Computed properties of Sc4In4Te3Se5 (Cm)

Sc4In4Te3Se5 was built from ScInTe2 (R3m) by replacing 62.5% of the Te by Se in an ordered pattern.

Method
r2SCAN: meta-GGA DFT (VASP), gave the structure
HSE06: hybrid DFT (VASP), at the r2SCAN geometry
PBEsol: plane-wave DFT (VASP), relaxed for itself

Computing times, on virtual CPUs of a shared Intel Xeon server
Method | k-points | One run
r2SCAN (VASP) | 5×5×5 | not given
r2SCAN (GPAW) | 5×5×5 | 52 min on 8 CPUs
PBEsol (VASP) | 5×5×5 | not given
MS1 (VASP) | 5×5×5 | not given
HSE06 (VASP) | 3×3×3 | not given
One run is the wall time to compute the 16-atom cell from scratch, at fixed geometry with those k-points, plus any analysis of its bands, orbitals and charges, which differs between methods.

Spin-orbit coupling is left out of the properties listed below, though the crystal holds Te.

Structure
The crystal is monoclinic, Cm (No. 8), with a = 13.863 Å, b = 7.993 Å, c = 9.249 Å, β = 118.8°. Its sites are Sc 4b (0.2508, 0.260, 0.002), 2a (0.9983, 0, 0.016), 2a (0.4999, 0, 0.996); In 4b (0.3981, 0.264, 0.496), 2a (0.6731, 0, 0.455), 2a (0.2185, 0, 0.573); Se 4b (0.1415, 0.252, 0.180), 2a (0.8921, 0, 0.194), 4b (0.3584, 0.251, 0.826); Te 2a (0.4056, 0, 0.227), 2a (0.5915, 0, 0.769), 2a (0.0983, 0, 0.787).

Properties
Band gap (eV): r2SCAN gives 0.72, HSE06 gives 1.03, PBEsol gives 0.15
Formation energy (eV/atom): r2SCAN gives −1.220, PBEsol gives −1.036
Volume per atom (Å³): r2SCAN gives 28.06, PBEsol gives 26.24
Harmonic-mean electron mass (m_e): r2SCAN gives 0.667
Harmonic-mean hole mass (m_e): r2SCAN gives 0.51

In r2SCAN the gap is indirect; the conduction edge is mainly Sc d.

Stability
At 0 K, the machine-learned potential MACE-MPA-0 finds no imaginary vibration in a supercell of 64 atoms.